Crystal record: Cu2CdO4 (R3m)

Cu2CdO4 was modelled from Cu2ZnO4 (I41/amd) by replacing Zn by Cd, then relaxing it anew from a structure of space group R3m.

Method
Structure relaxed by LDA in the program VASP. Relaxed separately: the machine-learned potential SevenNet-0.

Computing times, on virtual CPUs of a shared server
Method | k-points | One run
LDA (VASP) | 7×7×7 | 2.2 min on 6 CPUs
SevenNet-0 | n/a | under 1 s on 1 CPU
One run is the wall time to compute the 14-atom cell from scratch, at fixed geometry with those k-points, plus any analysis of its bands, orbitals and charges, which differs between methods.

The density of states is a broadened average over interpolated bands, and can be 20% or more from the value at the Fermi level itself.

Structure
The crystal is trigonal (R3m). Its primitive cell in POSCAR format:
Cu2CdO4
1.0
2.9404 1.6976 5.096
-2.9404 1.6976 5.096
0 -3.3953 5.096
O Cu Cd
8 4 2
Direct
0.365 0.8362 0.365
0.8362 0.365 0.365
0.365 0.365 0.8362
0.3671 0.3671 0.3671
0.8694 0.8694 0.8694
0.878 0.878 0.4376
0.4376 0.878 0.878
0.878 0.4376 0.878
0.2448 0.2448 0.2448
0.626 0.626 0.1278
0.1278 0.626 0.626
0.626 0.1278 0.626
0.0046 0.0046 0.0046
0.6244 0.6244 0.6244

Properties
Formation energy (eV/atom): LDA gives −0.793, SevenNet-0 gives −0.551
Volume per atom (Å³): LDA gives 10.90, SevenNet-0 gives 11.84
Density of states within 0.4 eV of E_F (states/eV per atom): LDA gives 0.69

It has no band gap in LDA, and the states at the Fermi level are mainly O p and Cu d. In GPAW, LDA gives a formation energy of −0.726 eV/atom.

Stability
At 0 K, SevenNet-0 finds it unstable, with imaginary vibration at the zone centre (down to 119i cm⁻¹). In LDA another structure, of space group I41/a, lies 198 meV/atom lower.